Relaxed structures: Sn3PO4F3

A uniaxial stress strained Sn3PO4F3 along [1-100]. Positive strain is tensile. The atoms and the rest of the lattice relaxed, so that the only stress is the imposed one.

Sn3PO4F3 (R3), -0.8% uniaxial strain along [1-100], relaxed in PBE (VASP):
11
Lattice="3.5221 6.1747 1.5713 -7.0635 0.0065 1.589 3.5317 -6.1781 1.5634" pbc="T T T"
O -0.001 0.004 1.533
F -2.075 -2.124 2.092
F 2.863 -0.767 2.091
F -0.805 2.868 2.098
Sn 1.243 -2.118 2.317
Sn -2.469 -0.047 2.309
Sn 1.186 2.171 2.319
O 5.584 -0.101 2.63
O -2.873 -4.834 2.658
O -2.705 4.957 2.665
P -0.004 0.008 4.681

Sn3PO4F3 (R3), +0.8% uniaxial strain along [1-100], relaxed in PBE (VASP):
11
Lattice="3.5922 6.1521 1.5782 -7.1706 -0.0025 1.5565 3.589 -6.1514 1.5829" pbc="T T T"
O 0 -0.004 1.533
F -2.112 -2.129 2.09
F 2.914 -0.729 2.093
F -0.789 2.883 2.085
Sn 1.314 -2.107 2.312
Sn -2.465 -0.051 2.318
Sn 1.194 2.158 2.309
O -2.965 -4.816 2.637
O -2.733 4.93 2.636
O 5.697 -0.138 2.669
P 0.005 -0.008 4.675

Sn3PO4F3 (R3), +1.6% uniaxial strain along [1-100], relaxed in PBE (VASP):
11
Lattice="3.622 6.1381 1.5864 -7.2239 0.0004 1.5385 3.6235 -6.1399 1.59" pbc="T T T"
O 0 -0.009 1.532
F -2.134 -2.127 2.087
F 2.942 -0.71 2.095
F -0.786 2.89 2.081
Sn 1.351 -2.1 2.312
Sn -2.46 -0.047 2.32
Sn 1.196 2.156 2.305
O -3.002 -4.804 2.622
O -2.751 4.919 2.625
O 5.756 -0.161 2.69
P 0.012 -0.015 4.672

Sn3PO4F3 (R3), +1.6% uniaxial strain along [1-100], other dimensions held, relaxed in PBE (VASP):
11
Lattice="3.6155 6.1637 1.5735 -7.2311 0 1.5735 3.6155 -6.1637 1.5735" pbc="T T T"
O 0.003 -0.008 1.532
F -2.138 -2.139 2.099
F 2.943 -0.725 2.082
F -0.802 2.899 2.087
Sn 1.331 -2.092 2.31
Sn -2.483 -0.063 2.331
Sn 1.177 2.162 2.313
O -3.024 -4.817 2.643
O -2.748 4.958 2.643
O 5.748 -0.167 2.657
P -0.005 -0.009 4.677
